EuCr4Al8 (I4/mmm)

The starting structure is that of HoCr4Al8 (I4/mmm), with Ho replaced by Eu.

VASP relaxed the atoms and the lattice in PBE+U, with PBE PAW potentials (Al, Cr_pv, Eu), a 520 eV cutoff, Gaussian smearing of 0.1 eV, U = 6 eV on Eu f and 6×6×6 k-points along the computed cell's own vectors. The spins are collinear and spin–orbit coupling is left out, so no moment has an orbital part. An atom's moment is the part within a sphere round it, so the atoms' moments needn't add up to the cell's. In a test, such moments on V to Ni lay typically 0.2 to 0.4 μB from measured ordered moments. In a test, a search of spin orders like the one below ended with antiparallel spins for three in four known antiferromagnets, and with parallel ones for seven in eight ferromagnets.

Computing times, on virtual CPUs of a shared Intel Xeon server
Method | k-points | Work | Runs | Total CPU time
PBE+U (VASP) | 6×6×6 | 1 cell of 13 atoms, relaxed | 6 | 14 h
A total includes any relaxation, mostly from another method's geometry, and further runs for band edges, spin states, other properties or references, whose cells and meshes can differ.

The PBE+U formation energy is against the pure elements, each relaxed by the same method, and has no fitted corrections. In a test on known compounds, such values lay typically 0.05 eV per atom from measured enthalpies, and over 0.18 in one case of ten. It doesn't show whether the crystal is stable against other compounds.

The crystal is tetragonal, I4/mmm (No. 139), with a = 9.035 Å, c = 5.066 Å. These and the sites are of the conventional cell, and the computed one has 13 atoms.

Element | Site | Position | Spin moment in PBE+U (μB)
Al | 8i | 0, 0.3386, 0 | 0.00
Al | 8j | 0, 0.2320, 1/2 | 0.02
Cr | 8f | 1/4, 1/4, 1/4 | −0.77
Eu | 2a | 0, 0, 0 | 6.66

Property | Method and value
Net spin moment of the 13-atom cell | PBE+U gives 3.92 μB
Formation energy | PBE+U gives −0.115 eV/atom
Volume | PBE+U gives 15.91 Å³ per atom

In PBE+U the state given has antiparallel spins that don't cancel, and no gap or one of under 0.1 eV. Its spins started with sizes of 3 μB on Cr and 7 μB on Eu. The crystal was first relaxed from a start with the spin of Eu opposed to those of the 3d metals, and two other patterns of signs were then tried at that geometry. The first state is the one given. The nearest other had antiparallel spins that cancel, and lay 2 meV per atom of Cr or Eu above it. So small a difference leaves the true order open. The relaxation kept the symmetry of the atoms and their starting spins. Any distortions of under 0.02 Å were then averaged out.